Tetragonal FeGa2Se4 from first principles

FeGa2Se4 was derived from MnGa2Se4 (I-42m) by replacing Mn by Fe.

VASP relaxed the cell in PBE, with PBE PAW potentials (Fe, Ga_d, Se), a 500 eV cutoff, Gaussian smearing of 0.1 eV. That geometry also served for r2SCAN (GPAW). A copy was also relaxed with the machine-learned potential PET-OMat-S.

Computing times, on virtual CPUs of a shared server
Method | k-points | One run
PBE (VASP) | 5×5×3 | not given
r2SCAN (GPAW) | 5×5×3 | 2.9 min on 8 CPUs
HSE06 (VASP) | 3×3×2 | not given
PET-OMat-S | n/a | under 1 s on 1 CPU
One run is the wall time to compute the 14-atom cell from scratch, at fixed geometry with those k-points, plus any analysis of its bands, orbitals and charges, which differs between methods.

The density of states is a broadened average over interpolated bands, and can be 20% or more from the value at the Fermi level itself. Bulk FeGa2Se4 was computed with one antiparallel order, which can lower its symmetry. At its relaxed geometry under PBE, the parallel order ends about 30 meV per magnetic atom higher, and no other order was tried.

Tetragonal, I-42m (No. 121), with a = 5.513 Å, c = 11.485 Å
Fe 2b (0, 0, 1/2)
Ga 4d (0, 1/2, 1/4)
Se 8i (0.258, 0.258, 0.3815)

Property | Method and value
Band gap (eV) | PBE gives 0.00, r2SCAN gives 0.37
Formation energy (eV/atom) | PBE gives −0.452, PET-OMat-S gives −0.443
Volume per atom (Å³) | PBE gives 24.93, PET-OMat-S gives 24.85
Bulk modulus (GPa) | PET-OMat-S gives 37
Density of states within 0.4 eV of E_F (states/eV per atom) | PBE gives 0.32

It has no band gap in PBE, and the states at the Fermi level are mainly Fe d.

A sample of this composition has been made, with a cell that fits F-43m (Pauliukavets et al., 2018).

At 0 K, PET-OMat-S finds no imaginary vibration in a supercell of 56 atoms.